RuNi3Si4 (Pm)

RuNi3Si4 was modelled from IrNi3Si4 (Pm; itself made from NiSi by substitution) by replacing Ir by Ru.

We optimised the atoms and lattice with plane-wave PBE, keeping the symmetry. For comparison we relaxed it with the machine-learned potential SevenNet-0.

Computing times, on virtual CPUs of a shared Intel Xeon (Granite Rapids) server
Method | k-points | One run
PBE | 8×12×7 | 4.1 min on 2 CPUs
r2SCAN | 8×12×7 | 8.3 min on 2 CPUs
SevenNet-0 | n/a | under 1 s on 1 CPU
One run is the wall time to compute the 8-atom cell from scratch, at fixed geometry with those k-points, plus any analysis of its bands, orbitals and charges, which differs between methods.

The density of states is a broadened average over interpolated bands, and can be 20% or more from the value at the Fermi level itself. The properties listed below are for a state with no moment on Ni.

{"space_group": "Pm (No. 6)", "abc_angstrom": [5.436, 3.078, 6.03], "angles": [90, 90.15, 90], "sites": [["Si", "1b", 0.8211, 0.5, 0.5628], ["Si", "1a", 0.1836, 0, 0.4271], ["Si", "1b", 0.3124, 0.5, 0.9457], ["Si", "1a", 0.6828, 0, 0.0675], ["Ni", "1b", 0.4986, 0.5, 0.3006], ["Ni", "1a", 0.0045, 0, 0.8115], ["Ni", "1b", 0.9932, 0.5, 0.195], ["Ru", "1a", 0.5038, 0, 0.6898]]}

Property | Method and value
Formation energy (eV/atom) | PBE gives −0.541, SevenNet-0 gives −0.558
Volume per atom (Å³) | PBE gives 12.61, SevenNet-0 gives 12.64
Bulk modulus (GPa) | SevenNet-0 gives 167
Density of states at E_F (states/eV per atom) | PBE gives 0.23

It has no band gap in PBE. The tight-binding model GFN1-xTB disagrees on the volume per atom, giving 14.15 Å³.

At 0 K, SevenNet-0 finds no imaginary vibration in a supercell of 32 atoms.